Relaxed structures: Cd2I3Cl

Biaxial strain was applied to Cd2I3Cl in the (0001) plane. Positive strain is tensile. The atoms and the rest of the lattice relaxed, so that the only stress is the imposed one.

Cd2I3Cl (R-3m), relaxed in vdW-DF-cx (SIESTA):
{"group": "R-3m", "cell": {"a": 8.265, "c": 20.405}, "sites": [["Cd", "3a", 0, 0, 0], ["Cd", "9e", 0, 0.5, 0], ["Cl", "6c", 0, 0, 0.2667], ["I", "18h", 0.001, 0.5005, 0.7534]]}

Cd2I3Cl (R-3m), -0.8% biaxial strain in the (0001) plane, relaxed in PBE+D3(BJ) (VASP):
{"group": "R-3m", "cell": {"a": 8.224, "c": 20.41}, "sites": [["Cd", "3a", 0, 0, 0], ["Cd", "9e", 0, 0.5, 0], ["Cl", "6c", 0, 0, 0.2662], ["I", "18h", 0.001, 0.5005, 0.7538]]}

Cd2I3Cl (R-3m), -0.8% biaxial strain in the (0001) plane, relaxed in vdW-DF-cx (SIESTA):
{"group": "R-3m", "cell": {"a": 8.199, "c": 20.524}, "sites": [["Cd", "3a", 0, 0, 0], ["Cd", "9e", 0, 0.5, 0], ["Cl", "6c", 0, 0, 0.2664], ["I", "18h", 0.001, 0.5005, 0.7537]]}

Cd2I3Cl (R-3m), +0.8% biaxial strain in the (0001) plane, relaxed in PBE+D3(BJ) (VASP):
{"group": "R-3m", "cell": {"a": 8.357, "c": 20.159}, "sites": [["Cd", "3b", 0, 0, 0.5], ["Cd", "9d", 0, 0.5, 0.5], ["Cl", "6c", 0, 0, 0.2332], ["I", "18h", 0.0009, 0.5004, 0.2534]]}

Cd2I3Cl (R-3m), +0.8% biaxial strain in the (0001) plane, relaxed in vdW-DF-cx (SIESTA):
{"group": "R-3m", "cell": {"a": 8.331, "c": 20.269}, "sites": [["Cd", "3b", 0, 0, 0.5], ["Cd", "9d", 0, 0.5, 0.5], ["Cl", "6c", 0, 0, 0.233], ["I", "18h", 0.0009, 0.5005, 0.2532]]}

Cd2I3Cl (R-3m), +1.6% biaxial strain in the (0001) plane, relaxed in PBE+D3(BJ) (VASP):
{"group": "R-3m", "cell": {"a": 8.423, "c": 20.032}, "sites": [["Cd", "3b", 0, 0, 0.5], ["Cd", "9d", 0, 0.5, 0.5], ["Cl", "6c", 0, 0, 0.2329], ["I", "18h", 0.0008, 0.5004, 0.2531]]}

Cd2I3Cl (R-3m), +1.6% biaxial strain in the (0001) plane, relaxed in vdW-DF-cx (SIESTA):
{"group": "R-3m", "cell": {"a": 8.397, "c": 20.138}, "sites": [["Cd", "3b", 0, 0, 0.5], ["Cd", "9d", 0, 0.5, 0.5], ["Cl", "6c", 0, 0, 0.2327], ["I", "18h", 0.0009, 0.5005, 0.253]]}

Cd2I3Cl (R-3m), +1.6% biaxial strain in the (0001) plane, other dimensions held, relaxed in PBE+D3(BJ) (VASP):
{"group": "R-3m", "cell": {"a": 8.423, "c": 20.285}, "sites": [["Cd", "3b", 0, 0, 0.5], ["Cd", "9d", 0, 0.5, 0.5], ["Cl", "6c", 0, 0, 0.232], ["I", "18h", 0.0007, 0.5003, 0.2523]]}

Cd2I3Cl (R-3m), +1.6% biaxial strain in the (0001) plane, other dimensions held, relaxed in vdW-DF-cx (SIESTA):
{"group": "R-3m", "cell": {"a": 8.397, "c": 20.406}, "sites": [["Cd", "3b", 0, 0, 0.5], ["Cd", "9d", 0, 0.5, 0.5], ["Cl", "6c", 0, 0, 0.2318], ["I", "18h", 0.0008, 0.5004, 0.2521]]}
